Computed properties of Fe4Co2PtNi (C2/m)

The starting structure is that of NiFe (P4/mmm), with 1/2 of the Ni replaced by Co and 1/4 of the Ni replaced by Pt in one ordered arrangement.

Method
VASP relaxed the cell in PBE, with PBE PAW potentials (Fe, Co, Ni, Pt), a 450 eV cutoff, Gaussian smearing of 0.1 eV. A copy was also relaxed with the machine-learned potential PET-OMat-S.

Computing times, on virtual CPUs of a shared server
Method | k-points | One run
PBE (VASP) | 9×9×9 | 3 min on 8 CPUs
PET-OMat-S | n/a | under 1 s on 1 CPU
One run is the wall time to compute the 8-atom cell from scratch, at fixed geometry with those k-points, plus any analysis of its bands, orbitals and charges, which differs between methods.

The density of states is a broadened average over interpolated bands, and can be 20% or more from the value at the Fermi level itself. The spins were started parallel, and another order may lie lower.

Structure
data_Fe4Co2PtNi
_symmetry_space_group_name_H-M 'C2/m'
_symmetry_Int_Tables_number 12
_cell_length_a 8.925
_cell_length_b 5.134
_cell_length_c 4.449
_cell_angle_alpha 90
_cell_angle_beta 108.91
_cell_angle_gamma 90
loop_
_atom_site_label
_atom_site_fract_x
_atom_site_fract_y
_atom_site_fract_z
Fe1 0.25 0.25 0
Fe2 0 0.2574 0.5
Co1 0.2531 0 0.5074
Ni1 0 0.5 0
Pt1 0 0 0

Properties
Formation energy (eV/atom): PBE gives −0.045, PET-OMat-S gives −0.045
Spin moment per atom (μB): PBE gives 1.85
Volume per atom (Å³): PBE gives 12.05, PET-OMat-S gives 11.99
Bulk modulus (GPa): PET-OMat-S gives 154
Density of states at E_F (states/eV per atom): PBE gives 0.88

It has no band gap in PBE, and the states at the Fermi level are mainly Fe d and Co d.

Stability
At 0 K, PET-OMat-S finds no imaginary vibration in a supercell of 64 atoms.